Relaxed structures: MnFeCo2

Superlattices of MnFeCo2 and MnFeNi2 were built with (001) interfaces. Each has n planes of Co and then n of Ni, and n was varied. Indices refer to the conventional cell of the ordered crystal (Immm). Each stands free: its atoms and lattice relaxed, so the two kinds of layer share one in-plane lattice. The two pure crystals are given unstrained, in the same structure.

MnFeCoNi (Pmmm), 2 + 2 superlattice, spin-polarized, relaxed in PBE (VASP):
{"group": "Pmmm", "cell": {"a": 2.901, "b": 4.033, "c": 15.866}, "sites": [["Co", "2q", 0, 0, 0.1276], ["Co", "2t", 0.5, 0.5, 0.1238], ["Fe", "1e", 0, 0.5, 0], ["Fe", "1g", 0, 0.5, 0.5], ["Fe", "2s", 0.5, 0, 0.2499], ["Mn", "1b", 0.5, 0, 0], ["Mn", "1d", 0.5, 0, 0.5], ["Mn", "2r", 0, 0.5, 0.2514], ["Ni", "2q", 0, 0, 0.3736], ["Ni", "2t", 0.5, 0.5, 0.3773]]}
